Crystal record: TaW5Ti (Fmm2)

TaW5Ti was derived from TaW5Mo (Fmm2; itself made from W by substitution) by replacing Mo by Ti.

The DFT code relaxed the cell in r2SCAN, with the DFT code's soft PAW datasets, plane waves to 500 eV, Gaussian smearing of 0.1 eV. A copy was also relaxed with the hybrid HSE06, PBEsol and the machine-learned potential MACE-MPA-0.

Computing times, on virtual CPUs of a shared AMD EPYC server
Method | k-points | One run
r2SCAN | 15×15×15 | 5.4 min on 2 CPUs
PBEsol | 15×15×15 | 3 min on 2 CPUs
r2SCAN+rVV10 | 15×15×15 | 2.3 min on 2 CPUs
HSE06 | 12×12×12 | 88 s on 16 CPUs
MACE-MPA-0 | n/a | under 1 s on 1 CPU
One run is the wall time to compute the 7-atom cell from scratch, at fixed geometry with those k-points, plus any analysis of its bands, orbitals and charges, which differs between methods.

HSE06 tends to make a metal's bands too wide and its moments too large, so a GGA is often nearer to measurement. The density of states is a broadened average over interpolated bands, and can be 20% or more from the value at the Fermi level itself.

Formation energy (eV/atom): r2SCAN gives −0.040, HSE06 gives −0.024, PBEsol gives −0.050, MACE-MPA-0 gives −0.045
Volume per atom (Å³): r2SCAN gives 16.18, HSE06 gives 16.10, PBEsol gives 15.91, MACE-MPA-0 gives 16.41
Bulk modulus (GPa): PBEsol gives 268, MACE-MPA-0 gives 279
Density of states at E_F (states/eV per atom): r2SCAN gives 0.59, HSE06 gives 0.49, PBEsol gives 0.64
Shear modulus (GPa): PBEsol gives 114, MACE-MPA-0 gives 105
Debye temperature from elasticity (K): PBEsol gives 342, MACE-MPA-0 gives 331
Highest phonon at Γ (cm⁻¹): PBEsol gives 254, MACE-MPA-0 gives 228

It has no band gap in r2SCAN, and the states at the Fermi level are mainly W d and Ti d. It has none in HSE06 either.

At 0 K, PBEsol finds no imaginary vibration at the zone centre.

The crystal is orthorhombic (Fmm2). Its primitive cell in POSCAR format:
TaW5Ti
1.0
-2.7654 0.0022 0
-0.9322 2.6035 0
0.9166 1.3007 -15.7371
Ti Ta W
1 1 5
Direct
0.1425 0.8575 0.285
0.8573 0.1427 0.7145
0.0009 0.9991 0.0017
0.4305 0.5695 0.8611
0.2839 0.7161 0.5677
0.714 0.286 0.4279
0.5711 0.4289 0.1421